Relaxed structures: Rh5Ge3

The outermost plane of Rh on both faces of a (100) film of Rh5Ge3 was replaced by Pd, Pt or Au. The film has 40 atoms in its cell. They relaxed, at the in-plane lattice that an earlier step gave it.

A (100) film of Rh5Ge3, about 14 Å thick, relaxed in PBEsol:
40
Lattice="10.3221 0 0 0 3.979 0 0 0 25.6419" pbc="T T F"
Rh 2.749 0 6.707
Rh 6.459 1.99 6.835
Ge 8.88 1.99 7.014
Ge 5.136 0 7.249
Ge 1.596 1.99 7.436
Rh 0.013 0 7.744
Rh 4.034 1.99 8.25
Rh 7.637 0 8.302
Rh 2.358 0 9.303
Ge 6.618 1.99 9.378
Rh 9.151 1.99 9.456
Rh 5.18 0 10.009
Ge 0.07 0 10.196
Ge 3.57 1.99 10.608
Rh 8.016 0 10.993
Rh 1.145 1.99 11.088
Rh 6.205 1.99 11.818
Rh 2.946 0 11.984
Ge 8.708 1.99 12.217
Rh 0 0 12.821
Ge 5.161 0 12.821
Ge 1.614 1.99 13.425
Rh 7.376 0 13.658
Rh 4.118 1.99 13.824
Rh 2.306 0 14.649
Rh 9.177 1.99 14.553
Ge 6.753 1.99 15.034
Ge 10.252 0 15.446
Rh 5.142 0 15.633
Rh 1.171 1.99 16.186
Rh 7.964 0 16.339
Ge 3.704 1.99 16.264
Rh 2.685 0 17.34
Rh 6.288 1.99 17.392
Rh 10.309 0 17.898
Ge 8.726 1.99 18.206
Ge 5.186 0 18.393
Ge 1.442 1.99 18.628
Rh 3.863 1.99 18.807
Rh 7.573 0 18.935

A (100) film of Rh5Ge3, about 14 Å thick, relaxed in r2SCAN:
40
Lattice="10.3221 0 0 0 3.979 0 0 0 25.6419" pbc="T T F"
Rh 2.745 0 6.605
Rh 6.466 1.99 6.746
Ge 8.877 1.99 6.973
Ge 5.135 0 7.182
Ge 1.591 1.99 7.281
Rh 0.003 0 7.678
Rh 4.027 1.99 8.164
Rh 7.599 0 8.272
Rh 2.342 0 9.236
Ge 6.602 1.99 9.346
Rh 9.134 1.99 9.412
Rh 5.172 0 9.962
Ge 0.063 0 10.148
Ge 3.518 1.99 10.512
Rh 8.035 0 10.996
Rh 1.125 1.99 11.067
Rh 6.196 1.99 11.794
Rh 2.97 0 11.944
Ge 8.675 1.99 12.249
Rh 0 0 12.821
Ge 5.161 0 12.821
Ge 1.647 1.99 13.393
Rh 7.352 0 13.698
Rh 4.126 1.99 13.848
Rh 2.287 0 14.646
Rh 9.197 1.99 14.575
Ge 6.804 1.99 15.13
Ge 10.259 0 15.494
Rh 5.15 0 15.68
Rh 1.188 1.99 16.229
Ge 3.72 1.99 16.296
Rh 7.98 0 16.406
Rh 2.723 0 17.37
Rh 6.295 1.99 17.478
Rh 10.319 0 17.964
Ge 8.731 1.99 18.361
Ge 5.187 0 18.46
Ge 1.445 1.99 18.669
Rh 3.856 1.99 18.896
Rh 7.577 0 19.037

A (100) film of Rh5Ge3, about 14 Å thick, with Pd for the outermost Rh, relaxed in PBEsol:
40
Lattice="10.3221 0 0 0 3.979 0 0 0 25.2263" pbc="T T F"
Pd 6.52 1.99 6.434
Pd 2.763 0 6.477
Ge 8.942 1.99 6.789
Ge 5.185 0 7.035
Ge 1.639 1.99 7.428
Rh 10.309 0 7.512
Rh 7.539 0 8.048
Rh 4.151 1.99 7.988
Rh 2.324 0 9.114
Rh 9.132 1.99 9.215
Ge 6.651 1.99 9.269
Rh 5.188 0 9.854
Ge 0.032 0 9.977
Ge 3.556 1.99 10.344
Rh 8.01 0 10.795
Rh 1.135 1.99 10.855
Rh 6.242 1.99 11.686
Rh 2.943 0 11.756
Ge 8.722 1.99 12.03
Rh 0 0 12.613
Ge 5.161 0 12.613
Ge 1.6 1.99 13.196
Rh 7.379 0 13.47
Rh 4.08 1.99 13.541
Rh 2.312 0 14.432
Rh 9.188 1.99 14.371
Ge 6.766 1.99 14.882
Ge 10.29 0 15.249
Rh 5.134 0 15.373
Rh 1.19 1.99 16.012
Ge 3.672 1.99 15.958
Rh 7.998 0 16.112
Rh 2.784 0 17.178
Rh 6.171 1.99 17.238
Rh 0.013 0 17.714
Ge 8.683 1.99 17.798
Ge 5.137 0 18.191
Ge 1.38 1.99 18.438
Pd 7.559 0 18.749
Pd 3.802 1.99 18.792

A (100) film of Rh5Ge3, about 14 Å thick, with Pd for the outermost Rh, relaxed in r2SCAN:
40
Lattice="10.3221 0 0 0 3.979 0 0 0 25.2263" pbc="T T F"
Pd 6.528 1.99 6.295
Pd 2.768 0 6.359
Ge 8.936 1.99 6.736
Ge 5.191 0 6.953
Ge 1.653 1.99 7.299
Rh 10.298 0 7.438
Rh 4.153 1.99 7.888
Rh 7.491 0 7.994
Rh 2.298 0 9.049
Rh 9.119 1.99 9.156
Ge 6.656 1.99 9.273
Rh 5.181 0 9.815
Ge 0.02 0 9.927
Ge 3.508 1.99 10.238
Rh 8.033 0 10.792
Rh 1.12 1.99 10.825
Rh 2.966 0 11.717
Rh 6.243 1.99 11.679
Ge 8.694 1.99 12.071
Rh 0 0 12.613
Ge 5.161 0 12.613
Ge 1.629 1.99 13.156
Rh 7.356 0 13.509
Rh 4.079 1.99 13.547
Rh 2.289 0 14.434
Rh 9.203 1.99 14.402
Ge 6.814 1.99 14.988
Ge 10.302 0 15.299
Rh 5.141 0 15.411
Ge 3.666 1.99 15.954
Rh 1.203 1.99 16.071
Rh 8.024 0 16.177
Rh 2.831 0 17.233
Rh 6.169 1.99 17.338
Rh 0.024 0 17.788
Ge 8.669 1.99 17.927
Ge 5.131 0 18.274
Ge 1.386 1.99 18.49
Pd 7.554 0 18.867
Pd 3.794 1.99 18.931

A (100) film of Rh5Ge3, about 14 Å thick, with Pt for the outermost Rh, relaxed in PBEsol:
40
Lattice="10.3221 0 0 0 3.979 0 0 0 25.2263" pbc="T T F"
Pt 2.748 0 6.527
Pt 6.539 1.99 6.502
Ge 8.959 1.99 6.748
Ge 5.17 0 6.889
Ge 1.572 1.99 7.287
Rh 10.303 0 7.495
Rh 4.149 1.99 7.966
Rh 7.542 0 8.071
Rh 2.33 0 9.149
Rh 9.121 1.99 9.198
Ge 6.615 1.99 9.256
Rh 5.167 0 9.879
Ge 0.028 0 9.962
Ge 3.524 1.99 10.325
Rh 8.006 0 10.781
Rh 1.109 1.99 10.87
Rh 6.249 1.99 11.686
Rh 2.925 0 11.777
Ge 8.728 1.99 12.016
Rh 0 0 12.613
Ge 5.161 0 12.613
Ge 1.594 1.99 13.21
Rh 7.398 0 13.449
Rh 4.073 1.99 13.54
Rh 2.316 0 14.445
Rh 9.213 1.99 14.356
Ge 6.798 1.99 14.901
Rh 5.155 0 15.347
Ge 10.295 0 15.264
Rh 1.201 1.99 16.028
Ge 3.707 1.99 15.97
Rh 7.993 0 16.078
Rh 2.78 0 17.155
Rh 6.173 1.99 17.26
Rh 0.019 0 17.731
Ge 8.75 1.99 17.94
Ge 5.152 0 18.337
Ge 1.363 1.99 18.478
Pt 7.574 0 18.7
Pt 3.784 1.99 18.724

A (100) film of Rh5Ge3, about 14 Å thick, with Pt for the outermost Rh, relaxed in r2SCAN:
40
Lattice="10.3221 0 0 0 3.979 0 0 0 25.2263" pbc="T T F"
Pt 6.552 1.99 6.314
Pt 2.764 0 6.474
Ge 8.939 1.99 6.67
Ge 5.186 0 6.753
Ge 1.509 1.99 6.995
Rh 10.292 0 7.394
Rh 4.21 1.99 7.883
Rh 7.429 0 8.013
Rh 2.312 0 9.126
Rh 9.081 1.99 9.107
Ge 6.576 1.99 9.264
Ge 0.004 0 9.871
Rh 5.141 0 9.928
Ge 3.433 1.99 10.209
Rh 8.02 0 10.752
Rh 1.05 1.99 10.85
Rh 6.274 1.99 11.7
Rh 2.903 0 11.771
Ge 8.724 1.99 12.038
Rh 0 0 12.613
Ge 5.161 0 12.613
Ge 1.598 1.99 13.189
Rh 7.419 0 13.456
Rh 4.048 1.99 13.526
Rh 9.272 1.99 14.376
Rh 2.302 0 14.474
Ge 6.889 1.99 15.017
Rh 5.181 0 15.298
Ge 10.318 0 15.355
Ge 3.746 1.99 15.962
Rh 8.01 0 16.1
Rh 1.241 1.99 16.12
Rh 2.893 0 17.214
Rh 6.112 1.99 17.344
Rh 0.03 0 17.832
Ge 8.813 1.99 18.231
Ge 5.136 0 18.473
Ge 1.383 1.99 18.556
Pt 7.558 0 18.752
Pt 3.77 1.99 18.912

A (100) film of Rh5Ge3, about 14 Å thick, with Au for the outermost Rh, relaxed in PBEsol:
40
Lattice="10.3221 0 0 0 3.979 0 0 0 25.2263" pbc="T T F"
Au 6.502 1.99 6.343
Au 2.651 0 6.365
Ge 8.994 1.99 6.707
Ge 5.131 0 7.08
Rh 10.298 0 7.46
Ge 1.525 1.99 7.54
Rh 4.02 1.99 7.878
Rh 7.534 0 7.965
Rh 9.158 1.99 9.147
Rh 2.285 0 9.153
Ge 6.73 1.99 9.331
Rh 5.179 0 9.695
Ge 0.014 0 9.988
Ge 3.568 1.99 10.303
Rh 8.015 0 10.754
Rh 1.148 1.99 10.849
Rh 6.21 1.99 11.672
Rh 2.962 0 11.782
Ge 8.693 1.99 12.045
Rh 0 0 12.613
Ge 5.161 0 12.613
Ge 1.629 1.99 13.181
Rh 7.36 0 13.444
Rh 4.112 1.99 13.554
Rh 9.174 1.99 14.377
Rh 2.307 0 14.472
Ge 6.754 1.99 14.923
Ge 10.308 0 15.238
Rh 5.143 0 15.531
Ge 3.592 1.99 15.896
Rh 8.037 0 16.073
Rh 1.164 1.99 16.08
Rh 2.788 0 17.261
Rh 6.302 1.99 17.348
Ge 8.797 1.99 17.686
Rh 0.024 0 17.766
Ge 5.191 0 18.146
Ge 1.328 1.99 18.519
Au 7.671 0 18.861
Au 3.821 1.99 18.883

A (100) film of Rh5Ge3, about 14 Å thick, with Au for the outermost Rh, relaxed in r2SCAN:
40
Lattice="10.3221 0 0 0 3.979 0 0 0 25.2263" pbc="T T F"
Au 2.641 0 6.207
Au 6.49 1.99 6.234
Ge 8.974 1.99 6.651
Ge 5.12 0 7.014
Ge 1.51 1.99 7.324
Rh 10.284 0 7.376
Rh 3.97 1.99 7.742
Rh 7.501 0 7.911
Rh 2.258 0 9.08
Rh 9.157 1.99 9.086
Ge 6.748 1.99 9.331
Rh 5.158 0 9.607
Ge 0.009 0 9.942
Ge 3.513 1.99 10.17
Rh 8.038 0 10.748
Rh 1.141 1.99 10.815
Rh 2.99 0 11.738
Rh 6.198 1.99 11.655
Ge 8.649 1.99 12.097
Rh 0 0 12.613
Ge 5.161 0 12.613
Ge 1.673 1.99 13.13
Rh 7.332 0 13.488
Rh 4.124 1.99 13.572
Rh 9.181 1.99 14.411
Rh 2.284 0 14.478
Ge 6.809 1.99 15.056
Ge 10.313 0 15.284
Rh 5.164 0 15.619
Ge 3.574 1.99 15.895
Rh 8.064 0 16.147
Rh 1.165 1.99 16.141
Rh 2.821 0 17.316
Rh 6.352 1.99 17.485
Rh 0.038 0 17.85
Ge 8.813 1.99 17.902
Ge 5.202 0 18.212
Ge 1.349 1.99 18.575
Au 7.681 0 19.02
Au 3.832 1.99 18.993
